Ca4H2F2Br3Cl (Fmm2)

This crystal was derived from Ba2HFBr2 (P-4m2) by replacing Ba by Ca, then replacing 25% of the Br by Cl in an ordered pattern.

r2SCAN+D3(BJ): meta-GGA DFT (our DFT code), gave the structure
HSE06+D3(BJ): hybrid DFT (our DFT code), relaxed for itself
rVV10: plane-wave DFT (our DFT code), relaxed for itself

Computing times, on virtual CPUs of a shared AMD EPYC server
Method | k-points | One run
r2SCAN+D3(BJ) (our DFT code) | 5×5×5 | 74 s on 1 CPU
rVV10 (our DFT code) | 5×5×5 | 47 s on 1 CPU
r2SCAN+D3(BJ) (GPAW) | 5×5×5 | not given
HSE06+D3(BJ) (our DFT code) | 3×3×3 | 92 s on 1 CPU
One run is the wall time to compute the 12-atom cell from scratch, at fixed geometry with those k-points, plus any analysis of its bands, orbitals and charges, which differs between methods. Semilocal runs correct the energies, forces and stresses of HSE06+D3(BJ) (our DFT code) for a coarse k-mesh, and a single run's time leaves them out.

The formation energy's elemental references include the Br2 molecule. HSE06+D3(BJ) (our DFT code): In tests on layered crystals, this functional made a layer's own lattice about 1% too small, and put the layers about 3% too close. The HSE06+D3(BJ) k-mesh is coarse, which can put its gap about 0.05 eV off.

The crystal is orthorhombic (Fmm2). Its primitive cell in extended XYZ format, in Å:
12
Lattice="-3.8306 3.8259 0 -3.8306 -3.8259 0 3.8306 0 7.7469" pbc="T T T"
H 0 -3.819 7.735
H 0 -0.007 7.735
F -1.92 1.913 7.732
F -1.91 -1.913 7.732
Cl 0 1.913 5.297
Br 0 -1.913 5.121
Br -5.746 0 2.627
Br -1.915 0 2.627
Ca -3.831 -1.913 1.277
Ca -3.831 1.913 1.264
Ca 1.915 0 6.415
Ca -1.915 0 6.415

Property | Method and value
Band gap (eV) | r2SCAN+D3(BJ) gives 4.80, HSE06+D3(BJ) gives 5.44, rVV10 gives 4.15
Formation energy (eV/atom) | r2SCAN+D3(BJ) gives −2.574, HSE06+D3(BJ) gives −2.513, rVV10 gives −2.433
Volume per atom (Å³) | r2SCAN+D3(BJ) gives 18.92, HSE06+D3(BJ) gives 18.14, rVV10 gives 19.35
Bulk modulus (GPa) | r2SCAN+D3(BJ) gives 31, HSE06+D3(BJ) gives 36, rVV10 gives 32

In r2SCAN+D3(BJ) the gap is direct in this ordered cell; the valence edge is mainly Br p and H s; the conduction edge is mainly Ca d.

At 0 K, rVV10 finds no imaginary vibration at the zone centre. Its r2SCAN+D3(BJ) energy of mixing from Ca2HFBr2 and Ca2HFCl2 in the P-4m2 structure is +6 meV/atom.